GeF2O3S2 (P3121)

GeF2O3S2 was derived from CF2O3S2 (P3121) by replacing C by Ge.

Method
r2SCAN+D3(BJ): meta-GGA DFT (VASP), gave the structure
HSE06+D3(BJ): hybrid DFT (VASP), at the r2SCAN+D3(BJ) geometry
rev-vdW-DF2: plane-wave DFT (VASP), relaxed for itself

Computing times, on virtual CPUs of a shared Intel Xeon server
Method | k-points | One run
r2SCAN+D3(BJ) (VASP) | 6×6×3 | not given
r2SCAN+D3(BJ) (GPAW) | 6×6×3 | 34 min on 8 CPUs
rev-vdW-DF2 (VASP) | 6×6×3 | not given
HSE06+D3(BJ) (VASP) | 3×3×2 | not given
One run is the wall time to compute the 24-atom cell from scratch, at fixed geometry with those k-points, plus any analysis of its bands, orbitals and charges, which differs between methods. Semilocal runs correct the energies, forces and stresses of HSE06+D3(BJ) (VASP) for a coarse k-mesh, and a single run's time leaves them out.

An atom moved by 2.1 Å as the cell relaxed, so its bonds may not be those that it was built with. A machine-learned potential finds that this structure, once disturbed, distorts and gains at least 28 meV per atom. The formation energy's elemental references include the S8 molecule. The HSE06+D3(BJ) k-mesh is coarse, which can put its gap about 0.05 eV off.

Structure
{"space_group": "P3121 (No. 152)", "abc_angstrom": [6.638, 6.638, 11.064], "angles": [90, 90, 120], "sites": [["Ge", "3a", 0.4018, 0, 0.3333], ["O", "3a", 0.1561, 0.1561, 0], ["O", "6c", 0.4238, 0.1671, 0.1659], ["F", "6c", 0.3785, 0.2315, 0.3923], ["S", "6c", 0.2867, 0.2829, 0.1283]]}

Properties
Property | Method and value
Band gap (eV) | r2SCAN+D3(BJ) gives 1.24, HSE06+D3(BJ) gives 2.01, rev-vdW-DF2 gives 0.64
Formation energy (eV/atom) | r2SCAN+D3(BJ) gives −1.237, rev-vdW-DF2 gives −1.241
Volume per atom (Å³) | r2SCAN+D3(BJ) gives 17.59, rev-vdW-DF2 gives 18.01
Harmonic-mean electron mass (m_e) | r2SCAN+D3(BJ) gives 1.312, rev-vdW-DF2 gives 0.987
Harmonic-mean hole mass (m_e) | r2SCAN+D3(BJ) gives 1.40, rev-vdW-DF2 gives 1.27

In r2SCAN+D3(BJ) the gap is indirect; the valence edge is mainly S p and O p.